Relaxed structures: AlBAsSb

Hydrostatic pressure was applied to AlBAsSb. The atoms and the lattice relaxed at each pressure.

AlBAsSb (R3m), at 2 GPa, relaxed in r2SCAN (VASP):
{"group": "R3m", "cell": {"a": 3.26, "c": 24.465}, "sites": [["Al", "3a", 0, 0, 0.9703], ["As", "3a", 0, 0, 0.8657], ["B", "3a", 0, 0, 0.5047], ["Sb", "3a", 0, 0, 0.4093]]}

AlBAsSb (R3m), at 2 GPa, relaxed in PBEsol (VASP):
{"group": "R3m", "cell": {"a": 3.253, "c": 24.268}, "sites": [["Al", "3a", 0, 0, 0.9712], ["As", "3a", 0, 0, 0.8657], ["B", "3a", 0, 0, 0.5044], ["Sb", "3a", 0, 0, 0.4088]]}

AlBAsSb (R3m), at 4 GPa, relaxed in r2SCAN (VASP):
{"group": "R3m", "cell": {"a": 3.241, "c": 24.169}, "sites": [["Al", "3a", 0, 0, 0.971], ["As", "3a", 0, 0, 0.866], ["B", "3a", 0, 0, 0.5046], ["Sb", "3a", 0, 0, 0.4085]]}

AlBAsSb (R3m), at 8 GPa, relaxed in r2SCAN (VASP):
{"group": "R3m", "cell": {"a": 3.205, "c": 23.742}, "sites": [["Al", "3a", 0, 0, 0.0283], ["As", "3a", 0, 0, 0.1336], ["B", "3a", 0, 0, 0.4957], ["Sb", "3a", 0, 0, 0.5924]]}

AlBAsSb (R3m), at 8 GPa, relaxed in PBEsol (VASP):
{"group": "R3m", "cell": {"a": 3.194, "c": 23.658}, "sites": [["Al", "3a", 0, 0, 0.9721], ["As", "3a", 0, 0, 0.8664], ["B", "3a", 0, 0, 0.504], ["Sb", "3a", 0, 0, 0.4076]]}
